BaSr3In4As2P2 (I4mm)

BaSr3In4As2P2 was modelled from SrInP (P4/nmm) by replacing 25% of the Sr by Ba in an ordered pattern, then making a 1 + 1 superlattice of P and As (110) planes ({100} on the underlying tetragonal axes).

How was it computed?
Structure relaxed by r2SCAN in our DFT code. Relaxed separately: the hybrid HSE06 (our DFT code), PBEsol (our DFT code) and the machine-learned potential PET-MAD-S 1.6.

Computing times, on virtual CPUs of a shared AMD EPYC server
Method | k-points | One run
r2SCAN (our DFT code) | 5×5×5 | 1.9 min on 1 CPU
r2SCAN (VASP) | 5×5×5 | not given
PBEsol (our DFT code) | 5×5×5 | 53 s on 1 CPU
SCAN+rVV10 (VASP) | 5×5×5 | not given
LAK (VASP) | 5×5×5 | not given
HSE06 (our DFT code) | 5×5×5 | 75 s on 8 CPUs
HISS (our DFT code) | 5×5×5 | 95 s on 8 CPUs
PET-MAD-S 1.6 | n/a | under 1 s on 1 CPU
One run is the wall time to compute the 12-atom cell from scratch, at fixed geometry with those k-points, plus any analysis of its bands, orbitals and charges, which differs between methods.

The formation energy's elemental references include orthorhombic P. HSE06 tends to make a metal's bands too wide and its moments too large, so a GGA is often nearer to measurement. The density of states is a broadened average over interpolated bands, and can be 20% or more from the value at the Fermi level itself.

What does the calculation predict?
Property | r2SCAN | HSE06 | PBEsol | PET-MAD-S 1.6
Formation energy (eV/atom) | −0.878 | −0.785 | −0.700 | −0.860
Volume per atom (Å³) | 31.00 | 31.18 | 29.57 | 31.05
Bulk modulus (GPa) | n/a | n/a | n/a | 35
Density of states within 0.4 eV of E_F (states/eV per atom) | 0.27 | 0.20 | 0.33 | n/a

It has no band gap in r2SCAN, and the states at the Fermi level are mainly In p, P p and As p. It has none in HSE06 or HISS either.

What is known of its stability?
At 0 K, PET-MAD-S 1.6 finds no imaginary vibration in a supercell of 48 atoms.

Where are the atoms?
data_BaSr3In4As2P2
_symmetry_space_group_name_H-M 'I4mm'
_symmetry_Int_Tables_number 107
_cell_length_a 6.295
_cell_length_b 6.295
_cell_length_c 18.775
_cell_angle_alpha 90
_cell_angle_beta 90
_cell_angle_gamma 90
loop_
_atom_site_label
_atom_site_fract_x
_atom_site_fract_y
_atom_site_fract_z
As1 0 0 0.3335
As2 0 0 0.8392
P1 0 0.5 0.1627
Ba1 0 0 0.6675
Sr1 0 0 0.1672
Sr2 0 0.5 0.3305
In1 0 0 0.4694
In2 0 0 0.9741
In3 0 0.5 0.0314